Relaxed structures: GaAlO3

In GaAlO3, one Al atom in 8 was replaced by Si, Ge or Er. All runs used one cell of 40 atoms, in which the atoms and the lattice relaxed.

Si substituting for Al in GaAlO3 (R3c), 1 in 8, relaxed in PBEsol (VASP):
{"group": "R3", "cell": {"a": 9.818, "c": 13.198}, "sites": [["Al", "3a", 0, 0, 0.3503], ["Al", "9b", 0.0013, 0.4994, 0.3518], ["Al", "9b", 0.0018, 0.5004, 0.8505], ["Ga", "3a", 0, 0, 0.1408], ["Ga", "3a", 0, 0, 0.6334], ["Ga", "9b", 0.0006, 0.4994, 0.6403], ["Ga", "9b", 0.0027, 0.5028, 0.1399], ["O", "9b", 0.0082, 0.1867, 0.087], ["O", "9b", 0.0089, 0.1511, 0.7568], ["O", "9b", 0.0093, 0.6887, 0.085], ["O", "9b", 0.0096, 0.8529, 0.2532], ["O", "9b", 0.0096, 0.3206, 0.5887], ["O", "9b", 0.0112, 0.8195, 0.5866], ["O", "9b", 0.1649, 0.1484, 0.9157], ["O", "9b", 0.1763, 0.0209, 0.4207], ["Si", "3a", 0, 0, 0.8472]]}
